Relaxed structures: In2Sn

Films of In2Sn with (010) faces were cut to different thicknesses. Each has the bulk's composition, and bare surfaces. Indices refer to the conventional cell of the ordered crystal (C2/m). On the cubic axes of the simpler crystal in which In and Sn aren't told apart, (010) is of the type {110}. The in-plane lattice was held at the bulk's, and all atoms relaxed.

In2Sn (C2/m), relaxed in PBEsol (GPAW):
{"group": "C2/m", "cell": {"a": 5.687, "b": 3.328, "c": 8.137, "beta": 92.05}, "sites": [["In", "4i", 0.1641, 0, 0.3349], ["Sn", "2b", 0, 0.5, 0]]}

The (010) surface of In2Sn (C2/m), 5.0 Å film, relaxed in PBEsol (GPAW):
9
Lattice="8.1383 0.0055 0 -0.216 5.6782 0 0 0 16.3447" pbc="T T F"
In 5.315 2.046 6.539
In 2.607 3.637 6.539
Sn 0 0 6.647
In 2.675 0.82 8.172
Sn -0.108 2.839 8.172
In 5.247 4.864 8.172
Sn 0 0 9.698
In 5.315 2.046 9.805
In 2.607 3.637 9.805

The (010) surface of In2Sn (C2/m), 6.7 Å film, relaxed in PBEsol (GPAW):
12
Lattice="8.1383 0.0055 0 -0.216 5.6782 0 0 0 18.017" pbc="T T F"
In 5.365 1.991 6.521
In 2.557 3.693 6.521
Sn 0 0 6.818
Sn -0.108 2.839 8.129
In 2.723 0.871 8.164
In 5.199 4.812 8.164
Sn 0 0 9.888
In 5.307 1.973 9.853
In 2.615 3.711 9.853
Sn -0.108 2.839 11.199
In 2.665 0.854 11.496
In 5.257 4.83 11.496

The (010) surface of In2Sn (C2/m), 8.4 Å film, relaxed in PBEsol (GPAW):
15
Lattice="8.1383 0.0055 0 -0.216 5.6782 0 0 0 19.6893" pbc="T T F"
In 5.383 1.956 6.63
In 2.539 3.727 6.63
Sn 0 0 6.686
In 2.667 0.896 8.191
Sn -0.108 2.839 8.225
In 5.256 4.788 8.191
Sn 0 0 9.845
In 5.344 1.947 9.845
In 2.578 3.736 9.845
In 2.667 0.896 11.498
Sn -0.108 2.839 11.465
In 5.256 4.788 11.498
Sn 0 0 13.003
In 5.383 1.956 13.059
In 2.539 3.727 13.059
